Relaxed structures: PdNi3Ge4

Biaxial strain was applied to PdNi3Ge4 in the (010) plane. Positive strain is tensile. Indices refer to the conventional cell of the ordered crystal (Pm). The atoms and the rest of the lattice relaxed, so that the only stress is the imposed one.

PdNi3Ge4 (Pm), relaxed in PBEsol (Quantum ESPRESSO):
{"group": "Pm", "cell": {"a": 5.459, "b": 3.446, "c": 5.867, "beta": 90.25}, "sites": [["Ge", "1a", 0.185, 0, 0.3998], ["Ge", "1a", 0.6926, 0, 0.094], ["Ge", "1b", 0.2999, 0.5, 0.9284], ["Ge", "1b", 0.8286, 0.5, 0.5782], ["Ni", "1a", 0.0039, 0, 0.8161], ["Ni", "1b", 0.497, 0.5, 0.307], ["Ni", "1b", 0.9875, 0.5, 0.1896], ["Pd", "1a", 0.5054, 0, 0.6868]]}

PdNi3Ge4 (Pm), -0.8% biaxial strain in the (010) plane, relaxed in PBEsol (Quantum ESPRESSO):
{"group": "Pm", "cell": {"a": 5.415, "b": 3.486, "c": 5.82, "beta": 90.25}, "sites": [["Ge", "1a", 0.1838, 0, 0.3975], ["Ge", "1a", 0.6922, 0, 0.0966], ["Ge", "1b", 0.3007, 0.5, 0.9256], ["Ge", "1b", 0.8292, 0.5, 0.5809], ["Ni", "1a", 0.0048, 0, 0.8164], ["Ni", "1b", 0.4961, 0.5, 0.3072], ["Ni", "1b", 0.9871, 0.5, 0.1895], ["Pd", "1a", 0.5062, 0, 0.6863]]}

PdNi3Ge4 (Pm), -1.6% biaxial strain in the (010) plane, relaxed in PBEsol (Quantum ESPRESSO):
{"group": "Pm", "cell": {"a": 5.371, "b": 3.522, "c": 5.773, "beta": 90.25}, "sites": [["Ge", "1a", 0.1828, 0, 0.3951], ["Ge", "1a", 0.6917, 0, 0.0993], ["Ge", "1b", 0.3012, 0.5, 0.9228], ["Ge", "1b", 0.8298, 0.5, 0.5835], ["Ni", "1a", 0.0057, 0, 0.8167], ["Ni", "1b", 0.4952, 0.5, 0.3072], ["Ni", "1b", 0.9866, 0.5, 0.1896], ["Pd", "1a", 0.507, 0, 0.6858]]}

PdNi3Ge4 (Pm), -2.4% biaxial strain in the (010) plane, relaxed in PBEsol (Quantum ESPRESSO):
{"group": "Pm", "cell": {"a": 5.327, "b": 3.565, "c": 5.726, "beta": 90.25}, "sites": [["Ge", "1a", 0.1817, 0, 0.3923], ["Ge", "1a", 0.6913, 0, 0.1023], ["Ge", "1b", 0.3017, 0.5, 0.9197], ["Ge", "1b", 0.8305, 0.5, 0.5866], ["Ni", "1a", 0.0065, 0, 0.817], ["Ni", "1b", 0.4943, 0.5, 0.3071], ["Ni", "1b", 0.9861, 0.5, 0.1898], ["Pd", "1a", 0.5078, 0, 0.6853]]}

PdNi3Ge4 (Pm), -2.4% biaxial strain in the (010) plane, other dimensions held, relaxed in PBEsol (Quantum ESPRESSO):
{"group": "Pm", "cell": {"a": 5.327, "b": 3.446, "c": 5.726, "beta": 90.25}, "sites": [["Ge", "1a", 0.1812, 0, 0.3963], ["Ge", "1a", 0.6895, 0, 0.0978], ["Ge", "1b", 0.3033, 0.5, 0.9253], ["Ge", "1b", 0.8324, 0.5, 0.5817], ["Ni", "1a", 0.0066, 0, 0.8179], ["Ni", "1b", 0.4941, 0.5, 0.3092], ["Ni", "1b", 0.985, 0.5, 0.1871], ["Pd", "1a", 0.508, 0, 0.6846]]}
